Relaxed structures: PtS2

In a sheet of PtS2, a fraction x of the S atoms was replaced by Se. Every composition used one cell of 12 atoms with 8 of these sites, and the atoms and the in-plane lattice relaxed.

A sheet of Pt4Se3S5, relaxed in PBEsol (VASP):
12
Lattice="7.1804 0.0011 0 -3.5892 6.2167 0 0 0 15.4881" pbc="T T F"
Se -0.004 2.07 6.348
S -1.802 5.176 6.506
S 3.595 2.082 6.573
S 1.806 5.18 6.573
Pt -1.795 3.131 7.73
Pt 1.795 3.109 7.739
Pt -3.57 6.205 7.73
Pt -0.016 6.208 7.731
S 1.786 1.035 8.902
S -0.005 4.138 8.902
Se 5.394 1.042 9.065
Se 3.594 4.147 9.131

A sheet of Pt4Se5S3, relaxed in PBEsol (VASP):
12
Lattice="7.2636 0.0004 0 -3.6315 6.2899 0 0 0 15.524" pbc="T T F"
Se -0.004 2.089 6.402
Se -1.824 5.242 6.402
S 3.639 2.101 6.628
S 1.825 5.247 6.559
Pt 1.816 3.167 7.749
Pt 0.019 6.279 7.749
Pt 3.611 6.278 7.747
Pt -1.815 3.145 7.758
S -0.003 4.192 8.882
Se 1.806 1.043 9.044
Se 5.456 1.048 9.112
Se 3.636 4.201 9.112

A sheet of Pt2Se3S, relaxed in PBEsol (VASP):
12
Lattice="7.3056 0 0 -3.6528 6.3268 0 0 0 15.5419" pbc="T T F"
Se 0 2.099 6.435
Se -1.835 5.277 6.435
Se 1.835 5.277 6.435
S 3.653 2.109 6.663
Pt 0 0 7.771
Pt 3.653 0 7.771
Pt -1.826 3.163 7.771
Pt 1.826 3.163 7.771
S 0 4.218 8.879
Se 1.818 1.049 9.107
Se 5.488 1.049 9.107
Se 3.653 4.228 9.107
